Relaxed structures: GeSi3

In GeSi3, every Ge atom was replaced by C or Sn. Each began in the structure of GeSi3, and the atoms and the lattice relaxed within its symmetry.

GeSi3 (P2/m), relaxed in r2SCAN:
{"group": "P2/m", "cell": {"a": 6.727, "b": 3.887, "c": 6.729, "beta": 109.47}, "sites": [["Ge", "2m", 0.3082, 0, 0.936], ["Si", "2m", 0.186, 0, 0.5586], ["Si", "2n", 0.1849, 0.5, 0.0651], ["Si", "2n", 0.3123, 0.5, 0.4376]]}

CSi3 (P2/m), unstable to distortion according to a learned potential, relaxed in r2SCAN:
{"group": "P2/m", "cell": {"a": 5.624, "b": 3.014, "c": 6.433, "beta": 91.71}, "sites": [["C", "2m", 0.3628, 0, 0.9888], ["Si", "2m", 0.1632, 0, 0.2254], ["Si", "2n", 0.2041, 0.5, 0.8554], ["Si", "2n", 0.2959, 0.5, 0.4972]]}

CSi3 (P2/m), unstable to distortion according to a learned potential, relaxed in PBEsol:
{"group": "P2/m", "cell": {"a": 5.581, "b": 2.993, "c": 6.453, "beta": 91.2}, "sites": [["C", "2m", 0.3638, 0, 0.9906], ["Si", "2m", 0.1608, 0, 0.2266], ["Si", "2n", 0.2034, 0.5, 0.8591], ["Si", "2n", 0.2924, 0.5, 0.5003]]}

SnSi3 (P2/m), relaxed in r2SCAN:
{"group": "P2/m", "cell": {"a": 7.009, "b": 4.046, "c": 7.039, "beta": 109.74}, "sites": [["Si", "2m", 0.1808, 0, 0.5459], ["Si", "2n", 0.1758, 0.5, 0.0757], ["Si", "2n", 0.3098, 0.5, 0.4373], ["Sn", "2m", 0.2953, 0, 0.9316]]}

SnSi3 (P2/m), relaxed in PBEsol:
{"group": "P2/m", "cell": {"a": 6.982, "b": 4.034, "c": 7.018, "beta": 109.7}, "sites": [["Si", "2m", 0.1809, 0, 0.5454], ["Si", "2n", 0.176, 0.5, 0.0766], ["Si", "2n", 0.3103, 0.5, 0.4379], ["Sn", "2m", 0.2949, 0, 0.9312]]}

SnSi3 (P2/m), held on the lattice of GeSi3, relaxed in r2SCAN:
{"group": "P2/m", "cell": {"a": 6.723, "b": 3.89, "c": 6.725, "beta": 109.42}, "sites": [["Si", "2m", 0.1809, 0, 0.5433], ["Si", "2n", 0.1762, 0.5, 0.0794], ["Si", "2n", 0.3125, 0.5, 0.4407], ["Sn", "2m", 0.2944, 0, 0.9305]]}

SnSi3 (P2/m), held on the lattice of GeSi3, relaxed in PBEsol:
{"group": "P2/m", "cell": {"a": 6.711, "b": 3.885, "c": 6.714, "beta": 109.39}, "sites": [["Si", "2m", 0.1809, 0, 0.5428], ["Si", "2n", 0.1762, 0.5, 0.0811], ["Si", "2n", 0.3131, 0.5, 0.4422], ["Sn", "2m", 0.2939, 0, 0.9305]]}
